Crystal record: Fe5NiO8 (F-43m)

This crystal was built from Fe5ZnO8 (F-43m) by replacing Zn by Ni.

Method
PBE: plane-wave DFT (VASP), gave the structure
SevenNet-l3i5: machine-learned potential, relaxed for itself

Computing times, on virtual CPUs of a shared server
Method | k-points | One run
PBE (VASP) | 7×7×7 | 5.1 min on 2 CPUs
SevenNet-l3i5 | n/a | 1 s on 1 CPU
One run is the wall time to compute the 14-atom cell from scratch, at fixed geometry with those k-points, plus any analysis of its bands, orbitals and charges, which differs between methods.

The density of states is a broadened average over interpolated bands, and can be 20% or more from the value at the Fermi level itself. PBE often misses the gap of magnetic compounds like this one. Bulk Fe5NiO8 was computed with one antiparallel order, which can lower its symmetry. At its relaxed geometry under PBE, the parallel order ends about 205 meV per magnetic atom higher, and no other order was tried.

Properties
Property | PBE | SevenNet-l3i5
Formation energy (eV/atom) | −1.155 | n/a
Spin moment per atom (μB) | 0.74 | n/a
Volume per atom (Å³) | 10.47 | 11.22
Bulk modulus (GPa) | n/a | 94
Density of states within 0.4 eV of E_F (states/eV per atom) | 0.73 | n/a

It has no band gap in PBE, and the states at the Fermi level are mainly Fe d.

Experiment
A sample of this composition has been made, with a cell that fits Fd-3m (Kitamura et al., 2026).

Stability
At 0 K, SevenNet-l3i5 finds no imaginary vibration at the zone centre.

Structure
data_Fe5NiO8
_symmetry_space_group_name_H-M 'F-43m'
_symmetry_Int_Tables_number 216
_cell_length_a 8.37
_cell_length_b 8.37
_cell_length_c 8.37
_cell_angle_alpha 90
_cell_angle_beta 90
_cell_angle_gamma 90
loop_
_atom_site_label
_atom_site_fract_x
_atom_site_fract_y
_atom_site_fract_z
O1 0.1301 0.1301 0.1301
O2 0.119 0.119 0.619
Fe1 0 0 0
Fe2 0.1243 0.1243 0.3757
Ni1 0.25 0.25 0.75